Relaxed structures: RbAlPBr

Biaxial strain was applied to RbAlPBr in the (100) plane. Positive strain is tensile. Indices refer to the conventional cell of the ordered crystal (Cc). The atoms and the rest of the lattice relaxed, so that the only stress is the imposed one.

RbAlPBr (Cc), relaxed in PBE+D3(BJ) (VASP):
{"group": "Cc", "cell": {"a": 7.573, "b": 12.055, "c": 5.897, "beta": 113.08}, "sites": [["Al", "4a", 0.0442, 0.0031, 0.277], ["Br", "4a", 0.2865, 0.3974, 0.3857], ["P", "4a", 0.1835, 0.1162, 0.6019], ["Rb", "4a", 0.4857, 0.1446, 0.2354]]}

RbAlPBr (Cc), relaxed in vdW-DF-C09 (SIESTA):
{"group": "Cc", "cell": {"a": 7.406, "b": 11.81, "c": 5.96, "beta": 113.98}, "sites": [["Al", "4a", 0.0434, 0.0041, 0.2761], ["Br", "4a", 0.2754, 0.3938, 0.3755], ["P", "4a", 0.1889, 0.1196, 0.6058], ["Rb", "4a", 0.4923, 0.1425, 0.2426]]}

RbAlPBr (Cc), +0.5% biaxial strain in the (100) plane, relaxed in PBEsol (GPAW):
{"group": "Cc", "cell": {"a": 7.58, "b": 12.092, "c": 5.932, "beta": 112.86}, "sites": [["Al", "4a", 0.4563, 0.4969, 0.222], ["Br", "4a", 0.2121, 0.1006, 0.1118], ["P", "4a", 0.3156, 0.3848, 0.8971], ["Rb", "4a", 0.016, 0.3561, 0.2692]]}

RbAlPBr (Cc), +0.5% biaxial strain in the (100) plane, relaxed in PBE+D3(BJ) (VASP):
{"group": "Cc", "cell": {"a": 7.545, "b": 12.115, "c": 5.926, "beta": 113.26}, "sites": [["Al", "4a", 0.0439, 0.003, 0.2772], ["Br", "4a", 0.2861, 0.3973, 0.3858], ["P", "4a", 0.1831, 0.1155, 0.6018], ["Rb", "4a", 0.4869, 0.1449, 0.2353]]}

RbAlPBr (Cc), +0.5% biaxial strain in the (100) plane, relaxed in vdW-DF-C09 (SIESTA):
{"group": "Cc", "cell": {"a": 7.373, "b": 11.873, "c": 5.99, "beta": 114.21}, "sites": [["Al", "4a", 0.043, 0.004, 0.2761], ["Br", "4a", 0.2749, 0.3934, 0.3756], ["P", "4a", 0.188, 0.119, 0.6053], ["Rb", "4a", 0.4941, 0.1426, 0.2429]]}

RbAlPBr (Cc), +1% biaxial strain in the (100) plane, relaxed in PBEsol (GPAW):
{"group": "Cc", "cell": {"a": 7.556, "b": 12.152, "c": 5.962, "beta": 113.05}, "sites": [["Al", "4a", 0.4566, 0.4969, 0.2217], ["Br", "4a", 0.2125, 0.1006, 0.1116], ["P", "4a", 0.316, 0.3856, 0.897], ["Rb", "4a", 0.0148, 0.356, 0.2697]]}

RbAlPBr (Cc), +1% biaxial strain in the (100) plane, relaxed in PBE+D3(BJ) (VASP):
{"group": "Cc", "cell": {"a": 7.517, "b": 12.175, "c": 5.956, "beta": 113.45}, "sites": [["Al", "4a", 0.0436, 0.0029, 0.2774], ["Br", "4a", 0.2856, 0.3972, 0.3859], ["P", "4a", 0.1826, 0.1148, 0.6016], ["Rb", "4a", 0.4882, 0.1451, 0.2351]]}

RbAlPBr (Cc), +1% biaxial strain in the (100) plane, relaxed in vdW-DF-C09 (SIESTA):
{"group": "Cc", "cell": {"a": 7.344, "b": 11.932, "c": 6.019, "beta": 114.49}, "sites": [["Al", "4a", 0.0425, 0.0039, 0.2762], ["Br", "4a", 0.2745, 0.393, 0.3757], ["P", "4a", 0.1869, 0.1185, 0.605], ["Rb", "4a", 0.496, 0.1426, 0.243]]}

RbAlPBr (Cc), +1.5% biaxial strain in the (100) plane, relaxed in PBEsol (GPAW):
{"group": "Cc", "cell": {"a": 7.533, "b": 12.213, "c": 5.991, "beta": 113.3}, "sites": [["Al", "4a", 0.457, 0.4969, 0.2216], ["Br", "4a", 0.2131, 0.1005, 0.1114], ["P", "4a", 0.3166, 0.3862, 0.8968], ["Rb", "4a", 0.0133, 0.356, 0.2702]]}

RbAlPBr (Cc), +1.5% biaxial strain in the (100) plane, relaxed in PBE+D3(BJ) (VASP):
{"group": "Cc", "cell": {"a": 7.491, "b": 12.235, "c": 5.985, "beta": 113.7}, "sites": [["Al", "4a", 0.0433, 0.0028, 0.2775], ["Br", "4a", 0.285, 0.3971, 0.3856], ["P", "4a", 0.182, 0.1142, 0.6016], ["Rb", "4a", 0.4897, 0.1453, 0.2353]]}

RbAlPBr (Cc), +1.5% biaxial strain in the (100) plane, relaxed in vdW-DF-C09 (SIESTA):
{"group": "Cc", "cell": {"a": 7.313, "b": 11.991, "c": 6.049, "beta": 114.76}, "sites": [["Al", "4a", 0.0421, 0.0038, 0.2762], ["Br", "4a", 0.2741, 0.3926, 0.3758], ["P", "4a", 0.1858, 0.118, 0.6046], ["Rb", "4a", 0.498, 0.1427, 0.2434]]}

RbAlPBr (Cc), +1.5% biaxial strain in the (100) plane, other dimensions held, relaxed in PBEsol (GPAW):
{"group": "Cc", "cell": {"a": 7.622, "b": 12.213, "c": 5.991, "beta": 112.98}, "sites": [["Al", "4a", 0.4565, 0.4971, 0.2203], ["Br", "4a", 0.2104, 0.0998, 0.11], ["P", "4a", 0.317, 0.3866, 0.8963], ["Rb", "4a", 0.016, 0.356, 0.2734]]}

RbAlPBr (Cc), +1.5% biaxial strain in the (100) plane, other dimensions held, relaxed in PBE+D3(BJ) (VASP):
{"group": "Cc", "cell": {"a": 7.591, "b": 12.235, "c": 5.985, "beta": 113.4}, "sites": [["Al", "4a", 0.0437, 0.0028, 0.2783], ["Br", "4a", 0.2875, 0.398, 0.3867], ["P", "4a", 0.1815, 0.1138, 0.6021], ["Rb", "4a", 0.4874, 0.145, 0.2329]]}

RbAlPBr (Cc), +1.5% biaxial strain in the (100) plane, other dimensions held, relaxed in vdW-DF-C09 (SIESTA):
{"group": "Cc", "cell": {"a": 7.422, "b": 11.991, "c": 6.049, "beta": 114.28}, "sites": [["Al", "4a", 0.0428, 0.0038, 0.2771], ["Br", "4a", 0.276, 0.3941, 0.3762], ["P", "4a", 0.186, 0.1174, 0.6051], ["Rb", "4a", 0.4952, 0.1427, 0.2415]]}
